Relaxed structures: BaAuAgSnGe

In BaAuAgSnGe, every Au atom was replaced by Cu, Zn or Pd. Each began in the structure of BaAuAgSnGe, and the atoms and the lattice relaxed within its symmetry.

BaAuAgSnGe (C2), relaxed in optB86b-vdW (VASP):
{"group": "C2", "cell": {"a": 6.691, "b": 11.009, "c": 4.731, "beta": 134.89}, "sites": [["Ag", "2b", 0, 0.7558, 0.5], ["Au", "2b", 0, 0.2566, 0.5], ["Ba", "2a", 0, 0.9968, 0], ["Ge", "2a", 0, 0.37, 0], ["Sn", "2a", 0, 0.6209, 0]]}

BaAuAgSnGe (C2), relaxed in MS-PBEl (VASP):
{"group": "C2", "cell": {"a": 6.689, "b": 10.998, "c": 4.719, "beta": 134.78}, "sites": [["Ag", "2b", 0, 0.7567, 0.5], ["Au", "2b", 0, 0.2569, 0.5], ["Ba", "2a", 0, 0.9976, 0], ["Ge", "2a", 0, 0.3661, 0], ["Sn", "2a", 0, 0.6227, 0]]}

BaAuAgSnGe (C2), relaxed in HSEsol (our DFT code):
{"group": "C2", "cell": {"a": 6.591, "b": 10.943, "c": 4.658, "beta": 134.72}, "sites": [["Ag", "2b", 0, 0.7565, 0.5], ["Au", "2b", 0, 0.2566, 0.5], ["Ba", "2a", 0, 0.9963, 0], ["Ge", "2a", 0, 0.3711, 0], ["Sn", "2a", 0, 0.6196, 0]]}

BaCuAgSnGe (started in Imm2), relaxed in r2SCAN (our DFT code):
{"group": "C2", "cell": {"a": 6.556, "b": 10.937, "c": 4.633, "beta": 134.92}, "sites": [["Ag", "2b", 0, 0.7566, 0.5], ["Ba", "2a", 0, 0.9951, 0], ["Cu", "2b", 0, 0.2568, 0.5], ["Ge", "2a", 0, 0.3681, 0], ["Sn", "2a", 0, 0.6234, 0]]}

BaZnAgSnGe (started in Imm2), relaxed in r2SCAN (our DFT code):
{"group": "C2", "cell": {"a": 6.566, "b": 11.287, "c": 4.623, "beta": 134.65}, "sites": [["Ag", "2b", 0, 0.2432, 0.5], ["Ba", "2a", 0, 0.0058, 0], ["Ge", "2a", 0, 0.6251, 0], ["Sn", "2a", 0, 0.381, 0], ["Zn", "2b", 0, 0.745, 0.5]]}

BaZnAgSnGe (started in Imm2), relaxed in HSEsol (our DFT code):
{"group": "C2", "cell": {"a": 6.476, "b": 11.207, "c": 4.561, "beta": 134.65}, "sites": [["Ag", "2b", 0, 0.2434, 0.5], ["Ba", "2a", 0, 0.0057, 0], ["Ge", "2a", 0, 0.624, 0], ["Sn", "2a", 0, 0.3824, 0], ["Zn", "2b", 0, 0.7445, 0.5]]}

BaZnAgSnGe (started in Imm2), relaxed in HSE06 (our DFT code):
{"group": "C2", "cell": {"a": 6.57, "b": 11.359, "c": 4.624, "beta": 134.63}, "sites": [["Ag", "2b", 0, 0.2436, 0.5], ["Ba", "2a", 0, 0.0056, 0], ["Ge", "2a", 0, 0.6235, 0], ["Sn", "2a", 0, 0.3827, 0], ["Zn", "2b", 0, 0.7446, 0.5]]}

BaPdAgSnGe (Imm2), relaxed in optB86b-vdW (VASP):
{"group": "Imm2", "cell": {"a": 4.709, "b": 4.72, "c": 10.711}, "sites": [["Ag", "2b", 0, 0.5, 0.7562], ["Ba", "2a", 0, 0, 0.9973], ["Ge", "2a", 0, 0, 0.3637], ["Pd", "2b", 0, 0.5, 0.2575], ["Sn", "2a", 0, 0, 0.6253]]}

BaPdAgSnGe (Imm2), relaxed in MS-PBEl (VASP):
{"group": "Imm2", "cell": {"a": 4.699, "b": 4.714, "c": 10.771}, "sites": [["Ag", "2b", 0, 0.5, 0.7564], ["Ba", "2a", 0, 0, 0.9972], ["Ge", "2a", 0, 0, 0.362], ["Pd", "2b", 0, 0.5, 0.2576], ["Sn", "2a", 0, 0, 0.6268]]}

BaPdAgSnGe (started in Imm2), relaxed in r2SCAN (our DFT code):
{"group": "C2", "cell": {"a": 6.677, "b": 10.74, "c": 4.717, "beta": 134.91}, "sites": [["Ag", "2b", 0, 0.7435, 0.5], ["Ba", "2a", 0, 0.003, 0], ["Ge", "2a", 0, 0.6361, 0], ["Pd", "2b", 0, 0.2424, 0.5], ["Sn", "2a", 0, 0.3749, 0]]}

BaCuAgSnGe (C2), held on the lattice of BaAuAgSnGe, relaxed in PBEsol (our DFT code):
{"group": "C2", "cell": {"a": 6.613, "b": 10.926, "c": 4.673, "beta": 134.83}, "sites": [["Ag", "2b", 0, 0.757, 0.5], ["Ba", "2a", 0, 0.9957, 0], ["Cu", "2b", 0, 0.257, 0.5], ["Ge", "2a", 0, 0.3655, 0], ["Sn", "2a", 0, 0.6248, 0]]}

BaCuAgSnGe (C2), held on the lattice of BaAuAgSnGe, relaxed in r2SCAN (our DFT code):
{"group": "C2", "cell": {"a": 6.698, "b": 11.027, "c": 4.732, "beta": 134.84}, "sites": [["Ag", "2b", 0, 0.7566, 0.5], ["Ba", "2a", 0, 0.9954, 0], ["Cu", "2b", 0, 0.2564, 0.5], ["Ge", "2a", 0, 0.367, 0], ["Sn", "2a", 0, 0.6246, 0]]}

BaCuAgSnGe (C2), held on the lattice of BaAuAgSnGe, relaxed in HSEsol (our DFT code):
{"group": "C2", "cell": {"a": 6.594, "b": 10.94, "c": 4.657, "beta": 134.73}, "sites": [["Ag", "2b", 0, 0.7567, 0.5], ["Ba", "2a", 0, 0.995, 0], ["Cu", "2b", 0, 0.257, 0.5], ["Ge", "2a", 0, 0.3687, 0], ["Sn", "2a", 0, 0.6226, 0]]}

BaCuAgSnGe (C2), held on the lattice of BaAuAgSnGe, relaxed in HSE06 (our DFT code):
{"group": "C2", "cell": {"a": 6.683, "b": 11.067, "c": 4.723, "beta": 134.74}, "sites": [["Ag", "2b", 0, 0.7565, 0.5], ["Ba", "2a", 0, 0.995, 0], ["Cu", "2b", 0, 0.2568, 0.5], ["Ge", "2a", 0, 0.3696, 0], ["Sn", "2a", 0, 0.622, 0]]}
